Relaxed structures: NbPt3

In NbPt3, every Nb atom was replaced by Ti or V. Each began in the structure of NbPt3, and the atoms and the lattice relaxed within its symmetry.

NbPt3 (Pmmn), relaxed in SOGGA (VASP):
{"group": "Pmmn", "origin": 2, "cell": {"a": 4.537, "b": 5.52, "c": 4.852}, "sites": [["Nb", "2a", 0.25, 0.25, 0.1597], ["Pt", "2b", 0.25, 0.75, 0.1612], ["Pt", "4e", 0.25, 0.0001, 0.6655]]}

TiPt3 (Pmmn), relaxed in SOGGA (VASP):
{"group": "Pmmn", "origin": 2, "cell": {"a": 4.406, "b": 5.513, "c": 4.834}, "sites": [["Pt", "2b", 0.25, 0.75, 0.1688], ["Pt", "4e", 0.25, 0.0023, 0.67], ["Ti", "2a", 0.25, 0.25, 0.1646]]}

VPt3 (Pmmn), relaxed in SOGGA (VASP):
{"group": "Pmmn", "origin": 2, "cell": {"a": 4.412, "b": 5.431, "c": 4.747}, "sites": [["Pt", "2b", 0.25, 0.75, 0.1559], ["Pt", "4e", 0.25, 0.0005, 0.6668], ["V", "2a", 0.25, 0.25, 0.1618]]}

VPt3 (Pmmn), held on the lattice of NbPt3, relaxed in r2SCAN (VASP):
{"group": "Pmmn", "origin": 2, "cell": {"a": 4.592, "b": 5.572, "c": 4.897}, "sites": [["Pt", "2b", 0.25, 0.75, 0.1538], ["Pt", "4e", 0.25, 0.0007, 0.6673], ["V", "2a", 0.25, 0.25, 0.1554]]}

VPt3 (Pmmn), held on the lattice of NbPt3, relaxed in PBEsol (VASP):
{"group": "Pmmn", "origin": 2, "cell": {"a": 4.554, "b": 5.539, "c": 4.869}, "sites": [["Pt", "2b", 0.25, 0.75, 0.1552], ["Pt", "4e", 0.25, 0.0005, 0.6672], ["V", "2a", 0.25, 0.25, 0.1583]]}

VPt3 (Pmmn), held on the lattice of NbPt3, relaxed in SOGGA (VASP):
{"group": "Pmmn", "origin": 2, "cell": {"a": 4.537, "b": 5.52, "c": 4.852}, "sites": [["Pt", "2b", 0.25, 0.75, 0.1558], ["Pt", "4e", 0.25, 0.0005, 0.6671], ["V", "2a", 0.25, 0.25, 0.1589]]}
